Relaxed structures: InAlAsSb

Superlattices of InAlAsSb and InAlAsBi were built with (100) interfaces. Each has n planes of Sb and then n of Bi, and n was varied. Indices refer to the conventional cell of the ordered crystal (Pmm2). On the tetragonal axes of the simpler crystal in which As and Sb aren't told apart, (100) is of the type {100}. Each stands free: its atoms and lattice relaxed, so the two kinds of layer share one in-plane lattice. The two pure crystals are given unstrained, in the same structure.

In2Al2As2BiSb (Pmm2), 2 + 2 superlattice, relaxed in PBEsol (GPAW):
{"group": "Pmm2", "cell": {"a": 4.375, "b": 17.252, "c": 6.152}, "sites": [["Al", "2h", 0.5, 0.1238, 0.4856], ["Al", "2h", 0.5, 0.3738, 0.4738], ["As", "1c", 0.5, 0, 0.2674], ["As", "1d", 0.5, 0.5, 0.267], ["As", "2h", 0.5, 0.2474, 0.2672], ["Bi", "2g", 0, 0.3732, 0.7312], ["In", "1a", 0, 0, 0.021], ["In", "1b", 0, 0.5, 0.0233], ["In", "2g", 0, 0.2457, 0.0222], ["Sb", "2g", 0, 0.1232, 0.7306]]}
